Relaxed structures: HfZr2TiO8

Biaxial strain was applied to HfZr2TiO8 in the (001) plane. Positive strain is tensile. Indices refer to the conventional cell of the ordered crystal (Cmmm). The atoms and the rest of the lattice relaxed, so that the only stress is the imposed one.

HfZr2TiO8 (Cmmm), relaxed in PBE (VASP):
{"group": "Cmmm", "cell": {"a": 6.812, "b": 6.842, "c": 6.372}, "sites": [["Hf", "2b", 0, 0.5, 0], ["O", "4g", 0.1958, 0, 0], ["O", "4h", 0.2047, 0, 0.5], ["O", "8n", 0, 0.3108, 0.2608], ["Ti", "2c", 0, 0.5, 0.5], ["Zr", "4k", 0, 0, 0.2541]]}

HfZr2TiO8 (Cmmm), -1% biaxial strain in the (001) plane, relaxed in PBE (VASP):
{"group": "Cmmm", "cell": {"a": 6.744, "b": 6.773, "c": 6.414}, "sites": [["Hf", "2b", 0, 0.5, 0], ["O", "4g", 0.1953, 0, 0], ["O", "4h", 0.2051, 0, 0.5], ["O", "8n", 0, 0.3108, 0.2606], ["Ti", "2c", 0, 0.5, 0.5], ["Zr", "4k", 0, 0, 0.2542]]}

HfZr2TiO8 (Cmmm), -2% biaxial strain in the (001) plane, relaxed in PBE (VASP):
{"group": "Cmmm", "cell": {"a": 6.676, "b": 6.705, "c": 6.459}, "sites": [["Hf", "2b", 0, 0.5, 0], ["O", "4g", 0.1946, 0, 0], ["O", "4h", 0.2053, 0, 0.5], ["O", "8n", 0, 0.311, 0.2604], ["Ti", "2c", 0, 0.5, 0.5], ["Zr", "4k", 0, 0, 0.2543]]}

HfZr2TiO8 (Cmmm), -3% biaxial strain in the (001) plane, relaxed in PBE (VASP):
{"group": "Cmmm", "cell": {"a": 6.608, "b": 6.637, "c": 6.508}, "sites": [["Hf", "2b", 0, 0.5, 0], ["O", "4g", 0.1938, 0, 0], ["O", "4h", 0.2052, 0, 0.5], ["O", "8n", 0, 0.3114, 0.2603], ["Ti", "2c", 0, 0.5, 0.5], ["Zr", "4k", 0, 0, 0.2543]]}

HfZr2TiO8 (Cmmm), -3% biaxial strain in the (001) plane, other dimensions held, relaxed in PBE (VASP):
{"group": "Cmmm", "cell": {"a": 6.608, "b": 6.637, "c": 6.372}, "sites": [["Hf", "2b", 0, 0.5, 0], ["O", "4g", 0.1949, 0, 0], ["O", "4h", 0.2063, 0, 0.5], ["O", "8n", 0, 0.3105, 0.2607], ["Ti", "2c", 0, 0.5, 0.5], ["Zr", "4k", 0, 0, 0.2543]]}
